Computed properties of Fe6TeSe5 (R32)

Fe6TeSe5 was derived from MnTe (P63/mmc) by replacing 83.3% of the Te by Se in an ordered pattern, then replacing Mn by Fe.

How was it computed?
The geometry is from PBE (VASP, 500 eV cutoff) under symmetry constraints. Single-point runs followed with r2SCAN (VASP). Values from the machine-learned potential MACE-MPA-0 follow a separate relaxation.

Computing times, on virtual CPUs of a shared server
Method | k-points | One run
PBE (VASP) | 6×6×6 | 4.9 min on 2 CPUs
r2SCAN (VASP) | 6×6×6 | 7.9 min on 4 CPUs
MACE-MPA-0 | n/a | under 1 s on 1 CPU
One run is the wall time to compute the 12-atom cell from scratch, at fixed geometry with those k-points, plus any analysis of its bands, orbitals and charges, which differs between methods.

Spin-orbit coupling is left out of the properties listed below, though the crystal holds Te. Bulk Fe6TeSe5 was computed with one antiparallel order, which can lower its symmetry. At its relaxed geometry under PBE, the parallel order ends about 240 meV per magnetic atom higher, and no other order was tried.

Where are the atoms?
The crystal is trigonal, R32 (No. 155, hexagonal axes), with a = 6.387 Å, c = 18.009 Å. Its sites are Fe 18f (0.0907, 0.4226, 0.0808); Se 9e (0, 0.6709, 1/2), 6c (0, 0, 0.3099); Te 3a (0, 0, 0).

What is known of its stability?
At 0 K, MACE-MPA-0 finds no imaginary vibration at the zone centre.

What does the calculation predict?
Property | PBE | MACE-MPA-0 | r2SCAN
Band gap (eV) | 0.10 | n/a | 0.61
Formation energy (eV/atom) | −0.152 | −0.092 | n/a
Volume per atom (Å³) | 17.67 | 16.19 | n/a
Bulk modulus (GPa) | n/a | 49 | n/a